Relaxed structures: Ga3Al3As3Bi2Sb

Films of Ga3Al3As3Bi2Sb with (010) faces were cut to different thicknesses. Each has the bulk's composition, and bare surfaces. Indices refer to the conventional cell of the ordered crystal (Cm). On the hexagonal axes of the simpler crystal in which Bi and Sb aren't told apart, (010) is of the type {11-20}. The in-plane lattice was held at the bulk's, and all atoms relaxed.

The (010) surface of Ga3Al3As3Bi2Sb (Cm), 6.4 Å film, relaxed in PBE (GPAW):
12
Lattice="7.4397 0.0015 0 -2.4456 6.9743 0 0 0 17.2861" pbc="T T F"
Bi 3.69 2.691 6.086
As -1.215 6.073 6.43
Ga 3.457 0.087 6.892
Al 6.116 3.677 7.035
As 0.182 2.46 8.643
Ga 2.639 3.268 8.643
Sb 2.711 5.975 8.643
Al -2.136 6.837 8.643
Al 6.116 3.677 10.251
Ga 3.457 0.087 10.394
As -1.215 6.073 10.856
Bi 3.69 2.691 11.2

The (010) surface of Ga3Al3As3Bi2Sb (Cm), 12.8 Å film, relaxed in PBE (GPAW):
24
Lattice="7.4397 0.0015 0 -2.4456 6.9743 0 0 0 23.6904" pbc="T T F"
Bi 3.686 2.697 5.938
As -1.28 6.097 6.572
Ga 3.372 0.185 6.972
Al 5.97 3.706 7.201
Ga 2.472 3.389 8.346
As 0.108 2.527 8.729
Sb 2.609 6.034 8.658
Al -2.267 6.932 8.698
Bi 3.816 2.606 10.631
Al -0.981 3.489 10.813
As -1.138 6.041 10.797
Ga 1.242 6.866 10.809
Al 0.241 0.002 12.877
As 0.085 2.554 12.893
Ga 2.465 3.379 12.881
Bi 2.593 6.093 13.06
Sb 3.832 2.547 15.032
Al -1.044 3.445 14.993
As -1.115 6.014 14.961
Ga 1.249 6.876 15.344
Al 7.192 0.218 16.489
Ga 2.149 3.672 16.719
As -0.058 2.61 17.118
Bi 2.463 6.184 17.753

The (010) surface of Ga3Al3As3Bi2Sb (Cm), 19.2 Å film, relaxed in PBE (GPAW):
36
Lattice="7.4397 0.0015 0 -2.4456 6.9743 0 0 0 30.0947" pbc="T T F"
Bi 3.656 2.722 5.948
As -1.327 6.102 6.608
Ga 3.331 0.197 6.933
Al 5.937 3.709 7.243
Ga 2.446 3.396 8.365
Sb 2.583 6.045 8.585
Al -2.299 6.942 8.74
As 0.081 2.539 8.786
Bi 3.789 2.617 10.649
Ga 1.194 6.88 10.699
As -1.174 6.058 10.85
Al -1.01 3.503 10.875
Al 0.208 0.021 12.95
Ga 2.454 3.409 12.904
Bi 2.585 6.105 12.892
As 0.078 2.573 12.97
Sb 3.8 2.602 15.047
Al -1.07 3.49 15.047
As -1.16 6.06 15.047
Ga 1.189 6.946 15.047
Al 0.208 0.021 17.145
As 0.078 2.573 17.125
Ga 2.454 3.409 17.191
Bi 2.585 6.105 17.203
Al -1.01 3.503 19.22
As -1.174 6.058 19.245
Bi 3.789 2.617 19.446
Ga 1.194 6.88 19.396
As 0.081 2.539 21.309
Al -2.299 6.942 21.355
Sb 2.583 6.045 21.51
Ga 2.446 3.396 21.73
Al 5.937 3.709 22.851
Ga 3.331 0.197 23.162
As -1.327 6.102 23.486
Bi 3.656 2.722 24.147
